Relaxed structures: SnSiC2

The Si and Sn atoms of SnSiC2 were arranged in different patterns on the sites that they share. All patterns used one cell of 16 atoms with 8 of these sites, and the atoms and the lattice relaxed.

SnSiC2 (P3m1), P3m1 order with 25% unlike pairs, relaxed in PBE (VASP):
{"group": "P3m1", "cell": {"a": 3.347, "c": 11.035}, "sites": [["C", "1a", 0, 0, 0.2771], ["C", "1b", "1/3", "2/3", 0.7247], ["C", "1c", "2/3", "1/3", 0.0036], ["C", "1c", "2/3", "1/3", 0.5011], ["Si", "1a", 0, 0, 0.4464], ["Si", "1c", "2/3", "1/3", 0.673], ["Sn", "1b", "1/3", "2/3", 0.9263], ["Sn", "1c", "2/3", "1/3", 0.1998]]}

SnSiC2 (P63mc), P3m1 order with 50% unlike pairs, relaxed in PBE (VASP):
{"group": "P6_3mc", "cell": {"a": 3.346, "c": 11.015}, "sites": [["C", "2a", 0, 0, 0.4838], ["C", "2b", "1/3", "2/3", 0.7633], ["Si", "2a", 0, 0, 0.3151], ["Sn", "2b", "1/3", "2/3", 0.5618]]}
